Relaxed structures: NbP

The crystal structure of NbP was changed from I41md to NiAs type or wurtzite. The composition was held, and the atoms and the lattice relaxed within each structure's symmetry.

NbP (P63/mmc), started as NiAs type, relaxed in PBE (GPAW):
{"group": "P6_3/mmc", "cell": {"a": 3.311, "c": 6.72}, "sites": [["Nb", "2a", 0, 0, 0], ["P", "2c", "1/3", "2/3", 0.25]]}

NbP (P63/mmc), started as wurtzite, relaxed in PBE (GPAW):
{"group": "P6_3/mmc", "cell": {"a": 4.245, "c": 4.974}, "sites": [["Nb", "2d", "1/3", "2/3", 0.75], ["P", "2c", "1/3", "2/3", 0.25]]}
